Relaxed structures: Li3Bi

In Li3Bi, a fraction x of the Bi atoms was replaced by Sb. Every composition used one cell of 12 atoms with 3 of these sites, and the atoms and the lattice relaxed.

Li3Bi (Immm), relaxed in r2SCAN (our DFT code):
{"group": "Immm", "cell": {"a": 4.743, "b": 4.746, "c": 6.685}, "sites": [["Bi", "2a", 0, 0, 0], ["Li", "2c", 0, 0, 0.5], ["Li", "4j", 0, 0.5, 0.2499]]}

Li3Bi (Immm), relaxed in BLYP (our DFT code):
{"group": "Immm", "cell": {"a": 4.81, "b": 4.813, "c": 6.768}, "sites": [["Bi", "2a", 0, 0, 0], ["Li", "2c", 0, 0, 0.5], ["Li", "4j", 0, 0.5, 0.2499]]}

Li3Bi (Immm), relaxed in r2SCAN+SOC (our DFT code):
{"group": "Immm", "cell": {"a": 4.742, "b": 4.744, "c": 6.684}, "sites": [["Bi", "2a", 0, 0, 0], ["Li", "2c", 0, 0, 0.5], ["Li", "4j", 0, 0.5, 0.2499]]}

Li3Bi (Immm), relaxed in vdW-DF2 (SIESTA):
{"group": "Immm", "cell": {"a": 4.865, "b": 4.868, "c": 6.856}, "sites": [["Bi", "2a", 0, 0, 0], ["Li", "2c", 0, 0, 0.5], ["Li", "4j", 0, 0.5, 0.2499]]}

Li9Bi2Sb (Immm), relaxed in r2SCAN (our DFT code):
{"group": "Immm", "cell": {"a": 4.707, "b": 6.635, "c": 14.115}, "sites": [["Bi", "4i", 0, 0, 0.3336], ["Li", "2d", 0, 0.5, 0], ["Li", "4h", 0, 0.2566, 0.5], ["Li", "4j", 0, 0.5, 0.3308], ["Li", "8l", 0, 0.2467, 0.1642], ["Sb", "2a", 0, 0, 0]]}

Li9Bi2Sb (Immm), relaxed in BLYP (our DFT code):
{"group": "Immm", "cell": {"a": 4.771, "b": 6.718, "c": 14.309}, "sites": [["Bi", "4i", 0, 0, 0.3335], ["Li", "2d", 0, 0.5, 0], ["Li", "4h", 0, 0.2591, 0.5], ["Li", "4j", 0, 0.5, 0.3279], ["Li", "8l", 0, 0.2454, 0.1633], ["Sb", "2a", 0, 0, 0]]}

Li9Bi2Sb (Immm), relaxed in r2SCAN+SOC (our DFT code):
{"group": "Immm", "cell": {"a": 4.704, "b": 6.635, "c": 14.106}, "sites": [["Bi", "4i", 0, 0, 0.3335], ["Li", "2d", 0, 0.5, 0], ["Li", "4h", 0, 0.2555, 0.5], ["Li", "4j", 0, 0.5, 0.3321], ["Li", "8l", 0, 0.2473, 0.1646], ["Sb", "2a", 0, 0, 0]]}

Li9Bi2Sb (Immm), relaxed in vdW-DF2 (SIESTA):
{"group": "Immm", "cell": {"a": 4.829, "b": 6.8, "c": 14.479}, "sites": [["Bi", "4i", 0, 0, 0.3336], ["Li", "2d", 0, 0.5, 0], ["Li", "4h", 0, 0.2583, 0.5], ["Li", "4j", 0, 0.5, 0.3298], ["Li", "8l", 0, 0.2458, 0.1636], ["Sb", "2a", 0, 0, 0]]}

Li9BiSb2 (Immm), relaxed in r2SCAN (our DFT code):
{"group": "Immm", "cell": {"a": 4.669, "b": 6.585, "c": 14.001}, "sites": [["Bi", "2a", 0, 0, 0], ["Li", "2d", 0, 0.5, 0], ["Li", "4h", 0, 0.244, 0.5], ["Li", "4j", 0, 0.5, 0.3352], ["Li", "8l", 0, 0.253, 0.1689], ["Sb", "4i", 0, 0, 0.3331]]}

Li9BiSb2 (Immm), relaxed in vdW-DF2 (SIESTA):
{"group": "Immm", "cell": {"a": 4.787, "b": 6.749, "c": 14.355}, "sites": [["Bi", "2a", 0, 0, 0], ["Li", "2d", 0, 0.5, 0], ["Li", "4h", 0, 0.2428, 0.5], ["Li", "4j", 0, 0.5, 0.3357], ["Li", "8l", 0, 0.2536, 0.1693], ["Sb", "4i", 0, 0, 0.3331]]}

Li3Sb (Immm), relaxed in r2SCAN (our DFT code):
{"group": "Immm", "cell": {"a": 4.63, "b": 4.632, "c": 6.535}, "sites": [["Li", "2c", 0, 0, 0.5], ["Li", "4j", 0, 0.5, 0.25], ["Sb", "2a", 0, 0, 0]]}

Li3Sb (Immm), relaxed in BLYP (our DFT code):
{"group": "Immm", "cell": {"a": 4.686, "b": 4.688, "c": 6.608}, "sites": [["Li", "2c", 0, 0, 0.5], ["Li", "4j", 0, 0.5, 0.25], ["Sb", "2a", 0, 0, 0]]}

Li3Sb (Immm), relaxed in r2SCAN+SOC (our DFT code):
{"group": "Immm", "cell": {"a": 4.63, "b": 4.632, "c": 6.534}, "sites": [["Li", "2c", 0, 0, 0.5], ["Li", "4j", 0, 0.5, 0.25], ["Sb", "2a", 0, 0, 0]]}

Li3Sb (Immm), relaxed in vdW-DF2 (SIESTA):
{"group": "Immm", "cell": {"a": 4.748, "b": 4.75, "c": 6.692}, "sites": [["Li", "2c", 0, 0, 0.5], ["Li", "4j", 0, 0.5, 0.25], ["Sb", "2a", 0, 0, 0]]}
